Relaxed structures: SiGe

A uniaxial stress strained SiGe along [100]. Positive strain is tensile. Indices refer to the conventional cell of the ordered crystal (Ama2). On the cubic axes of the simpler crystal in which Si and Ge aren't told apart, [100] is of the type <110>. The atoms and the rest of the lattice relaxed, so that the only stress is the imposed one.

SiGe (Ama2), relaxed in r2SCAN (VASP):
{"group": "Ama2", "cell": {"a": 3.924, "b": 11.087, "c": 7.845}, "sites": [["Ge", "4b", 0.25, 0.0641, 0.0595], ["Ge", "4b", 0.25, 0.189, 0.3155], ["Si", "4b", 0.25, 0.0611, 0.5654], ["Si", "4b", 0.25, 0.1862, 0.8096]]}

SiGe (Ama2), relaxed in LDA (VASP):
{"group": "Ama2", "cell": {"a": 3.911, "b": 11.045, "c": 7.818}, "sites": [["Ge", "4b", 0.25, 0.0641, 0.0596], ["Ge", "4b", 0.25, 0.1891, 0.3156], ["Si", "4b", 0.25, 0.061, 0.5655], ["Si", "4b", 0.25, 0.186, 0.8093]]}

SiGe (Ama2), -1.6% uniaxial strain along [100], relaxed in r2SCAN (VASP):
{"group": "Ama2", "cell": {"a": 3.862, "b": 11.147, "c": 7.85}, "sites": [["Ge", "4b", 0.25, 0.0647, 0.0594], ["Ge", "4b", 0.25, 0.1884, 0.3155], ["Si", "4b", 0.25, 0.0616, 0.5654], ["Si", "4b", 0.25, 0.1858, 0.8096]]}

SiGe (Ama2), -1.6% uniaxial strain along [100], relaxed in PBEsol (GPAW):
{"group": "Ama2", "cell": {"a": 3.869, "b": 11.169, "c": 7.866}, "sites": [["Ge", "4b", 0.25, 0.0647, 0.0595], ["Ge", "4b", 0.25, 0.1884, 0.3156], ["Si", "4b", 0.25, 0.0615, 0.5656], ["Si", "4b", 0.25, 0.1856, 0.8093]]}

SiGe (Ama2), -1.6% uniaxial strain along [100], relaxed in LDA (CP2K):
{"group": "Ama2", "cell": {"a": 3.818, "b": 11.019, "c": 7.761}, "sites": [["Ge", "4b", 0.25, 0.0643, 0.0598], ["Ge", "4b", 0.25, 0.1882, 0.315], ["Si", "4b", 0.25, 0.0618, 0.5651], ["Si", "4b", 0.25, 0.1859, 0.81]]}

SiGe (Ama2), -0.8% uniaxial strain along [100], relaxed in r2SCAN (VASP):
{"group": "Ama2", "cell": {"a": 3.893, "b": 11.117, "c": 7.847}, "sites": [["Ge", "4b", 0.25, 0.0644, 0.0595], ["Ge", "4b", 0.25, 0.1887, 0.3155], ["Si", "4b", 0.25, 0.0614, 0.5654], ["Si", "4b", 0.25, 0.186, 0.8096]]}

SiGe (Ama2), -0.8% uniaxial strain along [100], relaxed in PBEsol (GPAW):
{"group": "Ama2", "cell": {"a": 3.9, "b": 11.137, "c": 7.863}, "sites": [["Ge", "4b", 0.25, 0.0644, 0.0596], ["Ge", "4b", 0.25, 0.1887, 0.3156], ["Si", "4b", 0.25, 0.0612, 0.5656], ["Si", "4b", 0.25, 0.1858, 0.8093]]}

SiGe (Ama2), -0.8% uniaxial strain along [100], relaxed in LDA (CP2K):
{"group": "Ama2", "cell": {"a": 3.849, "b": 10.989, "c": 7.758}, "sites": [["Ge", "4b", 0.25, 0.0641, 0.0599], ["Ge", "4b", 0.25, 0.1885, 0.315], ["Si", "4b", 0.25, 0.0616, 0.5651], ["Si", "4b", 0.25, 0.1861, 0.81]]}

SiGe (Ama2), +0.8% uniaxial strain along [100], relaxed in r2SCAN (VASP):
{"group": "Ama2", "cell": {"a": 3.956, "b": 11.057, "c": 7.843}, "sites": [["Ge", "4b", 0.25, 0.0638, 0.0595], ["Ge", "4b", 0.25, 0.1894, 0.3155], ["Si", "4b", 0.25, 0.0609, 0.5654], ["Si", "4b", 0.25, 0.1864, 0.8096]]}

SiGe (Ama2), +0.8% uniaxial strain along [100], relaxed in PBEsol (GPAW):
{"group": "Ama2", "cell": {"a": 3.963, "b": 11.071, "c": 7.857}, "sites": [["Ge", "4b", 0.25, 0.0638, 0.0596], ["Ge", "4b", 0.25, 0.1894, 0.3156], ["Si", "4b", 0.25, 0.0607, 0.5655], ["Si", "4b", 0.25, 0.1862, 0.8093]]}

SiGe (Ama2), +0.8% uniaxial strain along [100], relaxed in LDA (CP2K):
{"group": "Ama2", "cell": {"a": 3.911, "b": 10.927, "c": 7.753}, "sites": [["Ge", "4b", 0.25, 0.0635, 0.0599], ["Ge", "4b", 0.25, 0.1892, 0.315], ["Si", "4b", 0.25, 0.0611, 0.5651], ["Si", "4b", 0.25, 0.1865, 0.81]]}

SiGe (Ama2), +1.6% uniaxial strain along [100], relaxed in r2SCAN (VASP):
{"group": "Ama2", "cell": {"a": 3.987, "b": 11.026, "c": 7.841}, "sites": [["Ge", "4b", 0.25, 0.0635, 0.0596], ["Ge", "4b", 0.25, 0.1897, 0.3155], ["Si", "4b", 0.25, 0.0607, 0.5653], ["Si", "4b", 0.25, 0.1865, 0.8096]]}

SiGe (Ama2), +1.6% uniaxial strain along [100], relaxed in PBEsol (GPAW):
{"group": "Ama2", "cell": {"a": 3.995, "b": 11.037, "c": 7.854}, "sites": [["Ge", "4b", 0.25, 0.0635, 0.0596], ["Ge", "4b", 0.25, 0.1898, 0.3156], ["Si", "4b", 0.25, 0.0605, 0.5655], ["Si", "4b", 0.25, 0.1864, 0.8093]]}

SiGe (Ama2), +1.6% uniaxial strain along [100], relaxed in LDA (VASP):
{"group": "Ama2", "cell": {"a": 3.974, "b": 10.977, "c": 7.812}, "sites": [["Ge", "4b", 0.25, 0.0635, 0.0596], ["Ge", "4b", 0.25, 0.1898, 0.3156], ["Si", "4b", 0.25, 0.0605, 0.5655], ["Si", "4b", 0.25, 0.1865, 0.8093]]}

SiGe (Ama2), +1.6% uniaxial strain along [100], other dimensions held, relaxed in r2SCAN (VASP):
{"group": "Ama2", "cell": {"a": 3.987, "b": 11.088, "c": 7.846}, "sites": [["Ge", "4b", 0.25, 0.0635, 0.0596], ["Ge", "4b", 0.25, 0.1897, 0.3155], ["Si", "4b", 0.25, 0.0607, 0.5653], ["Si", "4b", 0.25, 0.1864, 0.8096]]}

SiGe (Ama2), +1.6% uniaxial strain along [100], other dimensions held, relaxed in PBEsol (GPAW):
{"group": "Ama2", "cell": {"a": 3.995, "b": 11.104, "c": 7.86}, "sites": [["Ge", "4b", 0.25, 0.0635, 0.0596], ["Ge", "4b", 0.25, 0.1897, 0.3155], ["Si", "4b", 0.25, 0.0605, 0.5655], ["Si", "4b", 0.25, 0.1864, 0.8093]]}

SiGe (Ama2), +1.6% uniaxial strain along [100], other dimensions held, relaxed in LDA (CP2K):
{"group": "Ama2", "cell": {"a": 3.942, "b": 10.958, "c": 7.755}, "sites": [["Ge", "4b", 0.25, 0.0633, 0.06], ["Ge", "4b", 0.25, 0.1895, 0.315], ["Si", "4b", 0.25, 0.0608, 0.565], ["Si", "4b", 0.25, 0.1866, 0.81]]}
